Crystal record: KLuIrO4 (I4mm)

KLuIrO4 was modelled from KLaIrO4 (I4mm; itself made from Sr2IrO4 by substitution) by replacing La by Lu.

Method
Structure relaxed by PBEsol in the program VASP. Relaxed separately: the machine-learned potential SevenNet-l3i5.

Computing times, on virtual CPUs of a shared server
Method | k-points | One run
PBEsol (VASP) | 10×10×10 | 99 s on 2 CPUs
r2SCAN (VASP) | 10×10×10 | 2 min on 4 CPUs
SevenNet-l3i5 | n/a | under 1 s on 1 CPU
One run is the wall time to compute the 7-atom cell from scratch, at fixed geometry with those k-points, plus any analysis of its bands, orbitals and charges, which differs between methods.

A machine-learned potential finds that this structure, once disturbed, distorts and gains at least 72 meV per atom. The density of states is a broadened average over interpolated bands, and can be 20% or more from the value at the Fermi level itself. PBEsol (VASP): With the Lu_3 pseudopotential, Lu's bonds to O and F come out up to about 1% shorter than in all-electron runs with the same functional, and volumes up to 4% smaller.

Properties
Property | Method and value
Formation energy (eV/atom) | PBEsol gives −1.824, SevenNet-l3i5 gives −1.737
Volume per atom (Å³) | PBEsol gives 12.67, SevenNet-l3i5 gives 13.28
Density of states at E_F (states/eV per atom) | PBEsol gives 0.63
Highest phonon at Γ (cm⁻¹) | SevenNet-l3i5 gives 667

It has no band gap in PBEsol, and the states at the Fermi level are mainly Ir d and O p.

Stability
At 0 K, local-orbital vdW-DF-cx in the program SIESTA finds it unstable, with imaginary vibration at the zone centre (down to 69i cm⁻¹).

Structure
{"space_group": "I4mm (No. 107)", "abc_angstrom": [3.85, 3.85, 11.962], "angles": [90, 90, 90], "sites": [["O", "4b", 0, 0.5, 0.4751], ["O", "2a", 0, 0, 0.1845], ["O", "2a", 0, 0, 0.8457], ["K", "2a", 0, 0, 0.6492], ["Lu", "2a", 0, 0, 0.3579], ["Ir", "2a", 0, 0, 0.0124]]}